Crystal record: Fe3Pt2Pd3Cu4 (P2/m)

This crystal was modelled from Fe3Pt2Pd3Ni4 (P2/m; itself made from Ni3Fe by substitution) by replacing Ni by Cu.

Method
The DFT code relaxed the cell in PBEsol, with the DFT code's soft PAW datasets, plane waves to 420 eV, Gaussian smearing of 0.1 eV. A copy was also relaxed with the machine-learned potential PET-OMat-S.

Computing times, on virtual CPUs of a shared Intel Xeon (Granite Rapids) server
Method | k-points | One run
PBEsol | 6×9×4 | 2.6 min on 8 CPUs
PET-OMat-S | n/a | under 1 s on 1 CPU
One run is the wall time to compute the 12-atom cell from scratch, at fixed geometry with those k-points, plus any analysis of its bands, orbitals and charges, which differs between methods.

The density of states is a broadened average over interpolated bands, and can be 20% or more from the value at the Fermi level itself. Bulk Fe3Pt2Pd3Cu4 was computed with parallel spins. At its relaxed geometry under PBEsol, the lower of two antiparallel starts ends about 45 meV per magnetic atom lower, so the moment, gap and stability given are not the ground state's.

Structure
The crystal is monoclinic (P2/m). Its primitive cell in extended XYZ format, in Å:
12
Lattice="-5.3388 0 0.1466 0 -3.6492 0 2.4501 0 7.9703" pbc="T T T"
Fe -2.78 0 5.445
Fe -0.108 0 2.672
Fe -2.669 0 0.073
Cu -2.811 0 2.728
Cu -4.063 -1.825 1.481
Cu -0.078 0 5.389
Cu 1.174 -1.825 6.636
Pd 1.225 -1.825 3.985
Pd -1.444 -1.825 4.058
Pd 0 0 0
Pt -1.448 -1.825 1.382
Pt -1.441 -1.825 6.735

Stability
At 0 K, PET-OMat-S finds no imaginary vibration in a supercell of 48 atoms.

Properties
Formation energy (eV/atom): PBEsol gives −0.036, PET-OMat-S gives −0.078
Spin moment per atom (μB): PBEsol gives 0.94
Volume per atom (Å³): PBEsol gives 13.05, PET-OMat-S gives 13.64
Bulk modulus (GPa): PET-OMat-S gives 155
Density of states within 0.4 eV of E_F (states/eV per atom): PBEsol gives 0.86

It has no band gap in PBEsol.